Trigonal SnWSe3Te from first principles

This crystal was derived from SnMoSe3Te (P3m1; itself made from Mo2Se3Te by substitution) by replacing Mo by W.

How was it computed?
r2SCAN+rVV10: meta-GGA DFT (our DFT code), gave the structure
HSE06: hybrid DFT (our DFT code), at the r2SCAN+rVV10 geometry
rVV10: plane-wave DFT (our DFT code), relaxed for itself
BEEF-vdW: plane-wave DFT (VASP), relaxed for itself

Computing times, on virtual CPUs of a shared AMD EPYC server
Method | k-points | One run
r2SCAN+rVV10 (our DFT code) | 12×12×3 | 70 s on 1 CPU
r2SCAN+rVV10 (VASP) | 12×12×3 | not given
rVV10 (our DFT code) | 12×12×3 | 48 s on 1 CPU
BEEF-vdW (VASP) | 12×12×3 | not given
r2SCAN (GPAW) | 12×12×3 | not given
HSE06 (our DFT code) | 10×10×3 | 63 s on 6 CPUs
One run is the wall time to compute the 6-atom cell from scratch, at fixed geometry with those k-points, plus any analysis of its bands, orbitals and charges, which differs between methods.

A machine-learned potential finds that this structure, once disturbed, distorts and gains at least 99 meV per atom. HSE06 tends to make a metal's bands too wide and its moments too large, so a GGA is often nearer to measurement. BEEF-vdW is a GGA with nonlocal correlation for dispersion forces, fitted with surface chemistry in mind. The density of states is a broadened average over interpolated bands, and can be 20% or more from the value at the Fermi level itself.

What does the calculation predict?
Formation energy (eV/atom): r2SCAN+rVV10 gives −0.185, rVV10 gives −0.072, BEEF-vdW gives −0.094
Volume per atom (Å³): r2SCAN+rVV10 gives 24.32, rVV10 gives 25.22, BEEF-vdW gives 26.07
Density of states at E_F (states/eV per atom): r2SCAN+rVV10 gives 0.15, HSE06 gives 0.07, rVV10 gives 0.30, BEEF-vdW gives 0.27
Highest phonon at Γ (cm⁻¹): r2SCAN+rVV10 gives 266, rVV10 gives 234

It has no band gap in r2SCAN+rVV10, and the states at the Fermi level are mainly Se p and W d. It has none in HSE06 either.

What is known of its stability?
At 0 K, r2SCAN+rVV10 finds it unstable, with imaginary vibration at the zone centre (down to 37i cm⁻¹).

Where are the atoms?
Trigonal, P3m1 (No. 156), with a = 3.593 Å, c = 13.048 Å
Se 1a (0, 0, 0.8773), 1a (0, 0, 0.6123), 1b (1/3, 2/3, 0.3802)
W 1a (0, 0, 0.2617)
Sn 1b (1/3, 2/3, 0.7444)
Te 1b (1/3, 2/3, 0.1241)